Monoclinic Li3EuBi2S6 from first principles

Li3EuBi2S6 was built from NaEuS2 (R-3m) by replacing 66.7% of the Eu by Bi in an ordered pattern, then replacing Na by Li.

Method
The geometry is from PBEsol (420 eV cutoff) under symmetry constraints. Values from the machine-learned potential MACE-MPA-0 and r2SCAN follow a separate relaxation.

Computing times, on virtual CPUs of a shared AMD EPYC server
Method | k-points | One run
PBEsol | 5×6×6 | 2.7 min on 1 CPU
r2SCAN | 5×6×6 | 90 s on 2 CPUs
HSE06 | 5×6×6 | 2.4 min on 12 CPUs
MACE-MPA-0 | n/a | under 1 s on 1 CPU
One run is the wall time to compute the 12-atom cell from scratch, at fixed geometry with those k-points, plus any analysis of its bands, orbitals and charges, which differs between methods.

The formation energy's elemental references include the S8 molecule. PBEsol: Without U the 4f levels lie too near the Fermi level. r2SCAN: Without U the 4f levels lie too near the Fermi level. Bulk Li3EuBi2S6 was computed with parallel spins. At its relaxed geometry under PBEsol, the lower of two antiparallel starts ends within 15 meV per magnetic atom, so the true order is left open.

Structure
{"space_group": "C2/m (No. 12)", "abc_angstrom": [6.818, 11.831, 6.545], "angles": [90, 110.2, 90], "sites": [["Li", "4g", 0, 0.177, 0], ["Li", "2b", 0, 0.5, 0], ["S", "8j", 0.2454, 0.3325, 0.2366], ["S", "4i", 0.2476, 0, 0.2342], ["Eu", "2c", 0, 0, 0.5], ["Bi", "4h", 0, 0.3343, 0.5]]}

Properties
Property | PBEsol | MACE-MPA-0 | r2SCAN
Formation energy (eV/atom) | −1.072 | −1.033 | −1.183
Spin moment per atom (μB) | 0.51 | n/a | 0.51
Volume per atom (Å³) | 20.64 | 21.84 | 21.52
Bulk modulus (GPa) | 45 | n/a | n/a

It has no band gap in PBEsol, and the states at the Fermi level are mainly Eu f.

Stability
At 0 K, PBEsol finds no imaginary vibration at the zone centre, though r2SCAN finds it unstable, with imaginary vibration at the zone centre (down to 166i cm⁻¹).